Orthorhombic Nb2MoN3 from first principles

This crystal was built from Ti2MoN3 (Immm; itself made from TiN by substitution) by replacing Ti by Hf, then replacing Hf by Nb.

Method
Structure relaxed by PBE in the program VASP. Relaxed separately: the machine-learned potential MACE-MPA-0 and LDA (our DFT code).

Computing times, on virtual CPUs of a shared Intel Xeon (Granite Rapids) server
Method | k-points | One run
PBE (VASP) | 12×12×12 | not given
LDA (our DFT code) | 12×12×12 | 65 s on 1 CPU
r2SCAN (our DFT code) | 12×12×12 | 2 min on 1 CPU
MACE-MPA-0 | n/a | under 1 s on 1 CPU
One run is the wall time to compute the 6-atom cell from scratch, at fixed geometry with those k-points, plus any analysis of its bands, orbitals and charges, which differs between methods.

A machine-learned potential finds that this structure, once disturbed, distorts and gains at least 123 meV per atom. The density of states is a broadened average over interpolated bands, and can be 20% or more from the value at the Fermi level itself.

Properties
Property | PBE | MACE-MPA-0 | LDA
Formation energy (eV/atom) | −0.694 | −0.652 | −1.064
Volume per atom (Å³) | 10.60 | 10.97 | 10.13
Density of states at E_F (states/eV per atom) | 0.58 | n/a | 0.54

It has no band gap in PBE, and the states at the Fermi level are mainly Nb d and Mo d.

Stability
At 0 K, MACE-MPA-0 finds it unstable, with imaginary vibration at the zone centre (down to 180i cm⁻¹).

Structure
data_Nb2MoN3
_symmetry_space_group_name_H-M 'Immm'
_symmetry_Int_Tables_number 71
_cell_length_a 3.096
_cell_length_b 4.399
_cell_length_c 9.338
_cell_angle_alpha 90
_cell_angle_beta 90
_cell_angle_gamma 90
loop_
_atom_site_label
_atom_site_fract_x
_atom_site_fract_y
_atom_site_fract_z
N1 0 0.5 0
N2 0.5 0 0.1675
Nb1 0 0 0.338
Mo1 0 0 0